Ti2Hf2O7 (C2/m)

Ti2Hf2O7 was derived from Lu2Hf2O7 (C2/m) by replacing Lu by Ti.

We optimised the atoms and lattice with plane-wave r2SCAN in VASP, keeping the symmetry. We then ran the hybrid HSE06 (VASP) on the result. For comparison we relaxed it with PBEsol (VASP).

Computing times, on virtual CPUs of a shared Intel Xeon server
Method | k-points | One run
r2SCAN (VASP) | 6×6×6 | not given
PBEsol (VASP) | 6×6×6 | not given
LAK (VASP) | 6×6×6 | not given
MGGAC (VASP) | 6×6×6 | not given
HSE06 (VASP) | 4×4×4 | not given
HSE06+BSE (VASP) | 5×5×5 | not given
PBEsol+DMFT (w2dynamics) | 6×6×6 | 9.5 min on 8 CPUs
One run is the wall time to compute the 11-atom cell from scratch, at fixed geometry with those k-points, plus any analysis of its bands, orbitals and charges, which differs between methods. The time of a method with +BSE in its name includes its semilocal bands and screening, but not the run whose gap it borrows. DMFT's k-points and times are for primitive cells, which can have fewer atoms, and one run covers its bands and all the iterations of its loop.

A machine-learned potential finds that this structure, once disturbed, distorts and gains at least 75 meV per atom. Optical values are for the mean permittivity over polarisations, from direct transitions, broadened by 0.1 eV or more, and lack excitons, local fields and phonons. They have a k-mesh of their own (8×8×8), which can leave them a few per cent off. The onset of absorption is not the band gap. In tests on known crystals, it was typically 23% too low in PBEsol and 8% too low in r2SCAN. Where d or f shells are partly filled, semilocal DFT can put their empty levels several eV too low, or make an insulator a metal, and the spectrum is then far off. In tests on transparent crystals, the index at 589 nm was typically 11% too high in PBEsol and 6% too high in r2SCAN. The spins were started parallel, and another order may lie lower.

Band gap (eV): r2SCAN gives 0.46, HSE06 gives 2.48, PBEsol gives 0.00
Formation energy (eV/atom): r2SCAN gives −3.342, PBEsol gives −3.081
Spin moment per atom (μB): r2SCAN gives 0.18, HSE06 gives 0.18, PBEsol gives 0.18
Volume per atom (Å³): r2SCAN gives 13.91, PBEsol gives 13.57
Onset of strong absorption (10 per μm), in eV: r2SCAN gives 4.78
Reflectance at 589 nm (%): r2SCAN gives 11.7, PBEsol gives 10.7

In r2SCAN the valence edge is mainly Ti d; the conduction edge is mainly Ti d. Dynamical mean-field theory (PBEsol+DMFT in w2dynamics; U = 4.6 eV and J = 0.57 eV on Ti d; a static U of 8 eV on O p) describes the paramagnet at 600 K. Such results depend on U and J, and a gap is typically 0.6 eV off. The paramagnet is an insulator, whose states are 90% Ti d just below the gap and 86% just above. It has a gap of about 1.0 eV and unscreened d moments of up to 1.0 μB. Excitons were added by the Bethe-Salpeter equation (HSE06+BSE, in VASP), on r2SCAN bands moved rigidly to the gap of HSE06. In tests, such excitons' binding energies lay 10 to 90% above those of published calculations. The ions are held still. In a polar crystal their screening weakens the real binding, at times severalfold if it is well under 1 eV. In a magnet the binding energy is rough, and excitons that flip a spin are left out. HSE06's gap is often 1 to 3 eV too narrow in a wide-gap crystal, and about 1 eV in a thin film, which puts the excitons too low by as much, and an index up to 15% too high. In HSE06+BSE, the lowest direct exciton's binding energy is 2.32 eV and the lowest bright exciton's energy is 2.05 eV. The binding energy counts from the smallest direct gap, and that exciton is dark or weak.

At 0 K, the machine-learned potential MACE-MPA-0 finds it unstable, with imaginary vibration at the zone centre (down to 45i cm⁻¹).

The crystal is monoclinic (C2/m). Its primitive cell in extended XYZ format, in Å:
11
Lattice="3.288 -4.438 0.0053 3.288 4.438 0.0053 -0.9373 0 5.2395" pbc="T T T"
O -0.469 0 2.62
O 2.208 0 3.922
O 3.431 0 1.328
O 1.333 1.634 1.002
O 4.305 -1.634 4.248
O 4.305 1.634 4.248
O 1.333 -1.634 1.002
Ti 3.288 -1.694 0.005
Ti 3.288 1.694 0.005
Hf 1.343 0 2.076
Hf 4.296 0 3.174